Tetragonal Eu2Os3Ga10 from first principles

The starting structure is that of Er2Os3Ga10 (P4/mbm), with Er replaced by Eu.

Method
VASP relaxed the atoms and the lattice in PBE+U, with PBE PAW potentials (Ga_d, Eu, Os), a 520 eV cutoff, Gaussian smearing of 0.1 eV, U = 6 eV on Eu f and 3×3×4 k-points along the computed cell's own vectors. The spins are collinear and spin–orbit coupling is left out, so no moment has an orbital part. An atom's moment is the part within a sphere round it, so the atoms' moments needn't add up to the cell's. In a test, a search of spin orders like the one below ended with antiparallel spins for three in four known antiferromagnets, and with parallel ones for seven in eight ferromagnets.

Computing times, on virtual CPUs of a shared Intel Xeon server
Method | k-points | Work | Runs | Total CPU time
PBE+U (VASP) | 3×3×4 | 1 cell of 30 atoms, relaxed | 6 | 62 h
A total includes any relaxation, mostly from another method's geometry, and further runs for band edges, spin states, other properties or references, whose cells and meshes can differ.

The PBE+U formation energy is against the pure elements, each relaxed by the same method, and has no fitted corrections. In a test on known compounds, such values lay typically 0.05 eV per atom from measured enthalpies, and over 0.18 in one case of ten. It doesn't show whether the crystal is stable against other compounds.

Structure
The crystal is tetragonal (P4/mbm). Its 30-atom cell in JSON:
{"lattice_angstrom": [[8.9777, 0.0, 0.0], [0.0, 8.9777, 0.0], [0.0, 0.0, 6.6263]], "species": ["Ga", "Ga", "Ga", "Ga", "Ga", "Ga", "Ga", "Ga", "Ga", "Ga", "Ga", "Ga", "Ga", "Ga", "Ga", "Ga", "Ga", "Ga", "Ga", "Ga", "Eu", "Eu", "Eu", "Eu", "Os", "Os", "Os", "Os", "Os", "Os"], "fractional": [[0.9402, 0.2047, 0.2967], [0.7047, 0.4402, 0.2967], [0.5, 0.0, 0.299], [0.5598, 0.7047, 0.7033], [0.2953, 0.5598, 0.7033], [0.7953, 0.9402, 0.2967], [0.9402, 0.2047, 0.7033], [0.2953, 0.5598, 0.2967], [0.0598, 0.7953, 0.2967], [0.7047, 0.4402, 0.7033], [0.4402, 0.2953, 0.7033], [0.0598, 0.7953, 0.7033], [0.2047, 0.0598, 0.7033], [0.7953, 0.9402, 0.7033], [0.2047, 0.0598, 0.2967], [0.0, 0.5, 0.701], [0.0, 0.5, 0.299], [0.5598, 0.7047, 0.2967], [0.4402, 0.2953, 0.2967], [0.5, 0.0, 0.701], [0.6826, 0.1826, 0.0], [0.3174, 0.8174, 0.0], [0.8174, 0.6826, 0.0], [0.1826, 0.3174, 0.0], [0.6813, 0.1813, 0.5], [0.8187, 0.6813, 0.5], [0.1813, 0.3187, 0.5], [0.0, 0.0, 0.0], [0.3187, 0.8187, 0.5], [0.5, 0.5, 0.0]]}

Spin moments in μB, in the same order of atoms:
PBE+U: 0.00 0.00 0.00 0.00 0.00 0.00 0.00 0.00 0.00 0.00 0.00 0.00 0.00 0.00 0.00 0.00 0.00 0.00 0.00 0.00 6.66 6.66 −6.66 −6.66 −0.02 0.02 0.02 0.00 −0.02 0.00

Results
Net spin moment of the 30-atom cell: PBE+U gives 0.00 μB
Formation energy: PBE+U gives −0.259 eV/atom
Volume: PBE+U gives 17.80 Å³ per atom

In PBE+U the state given has antiparallel spins that cancel, and no gap or one of under 0.1 eV. Its spins started with sizes of 7 μB on Eu. The crystal was first relaxed from a start with parallel spins, and two other patterns of signs were then tried at that geometry. The lower lay 2 meV per atom of Eu below the first state, so it was relaxed in its turn and is the one given. The first had parallel spins, with a net moment of 27.85 μB for this cell. So small a difference leaves the true order open. The relaxation kept the symmetry of the atoms and their starting spins. Any distortions of under 0.02 Å were then averaged out.